Zr2Pd2Au (Cmcm)

The starting structure is a calculated one, made by putting other elements into a structure from the Materials Project or the Crystallography Open Database and relaxing it with the learned potential PET-OMat.

Method
The geometry is from r2SCAN (our DFT code, 500 eV cutoff) under symmetry constraints. Single-point runs followed with the hybrid HSE06 (our DFT code). Values from PBEsol (our DFT code) and the machine-learned potential PET-OMat-S follow a separate relaxation.

Computing times, on virtual CPUs of a shared AMD EPYC server
Method | k-points | One run
r2SCAN (our DFT code) | 6×6×6 | 84 s on 1 CPU
r2SCAN (VASP) | 6×6×6 | not given
PBEsol (our DFT code) | 6×6×6 | 68 s on 1 CPU
r2SCAN+D3(BJ)-ATM+SOC (our DFT code) | 6×6×6 | 73 s on 4 CPUs
HSE06 (our DFT code) | 6×6×6 | 64 s on 8 CPUs
PET-OMat-S | n/a | under 1 s on 1 CPU
One run is the wall time to compute the 10-atom cell from scratch, at fixed geometry with those k-points, plus any analysis of its bands, orbitals and charges, which differs between methods.

HSE06 tends to make a metal's bands too wide and its moments too large, so a GGA is often nearer to measurement. The density of states is a broadened average over interpolated bands, and can be 20% or more from the value at the Fermi level itself.

Structure
The crystal is orthorhombic (Cmcm). Its primitive cell in POSCAR format:
Zr2Pd2Au
1.0
7.4979 -2.4869 0
7.4979 2.4869 0
0 0 4.9099
Zr Pd Au
4 4 2
Direct
0.8775 0.3488 0.25
0.1225 0.6512 0.75
0.3488 0.8775 0.75
0.6512 0.1225 0.25
0.4697 0.9267 0.25
0.5303 0.0733 0.75
0.9267 0.4697 0.75
0.0733 0.5303 0.25
0.2938 0.7062 0.25
0.7062 0.2938 0.75

Properties
Property | r2SCAN | HSE06 | PBEsol | PET-OMat-S
Formation energy (eV/atom) | −0.724 | n/a | −0.704 | −0.699
Volume per atom (Å³) | 18.31 | n/a | 17.84 | 18.58
Bulk modulus (GPa) | n/a | n/a | 156 | 134
Density of states at E_F (states/eV per atom) | 0.60 | 0.50 | 0.67 | n/a
Shear modulus (GPa) | n/a | n/a | 51 | 38
Debye temperature from elasticity (K) | n/a | n/a | 275 | 240
Highest phonon at Γ (cm⁻¹) | n/a | n/a | 214 | 194

It has no band gap in r2SCAN. It has none in HSE06 either.

Stability
At 0 K, PBEsol finds no imaginary vibration at the zone centre.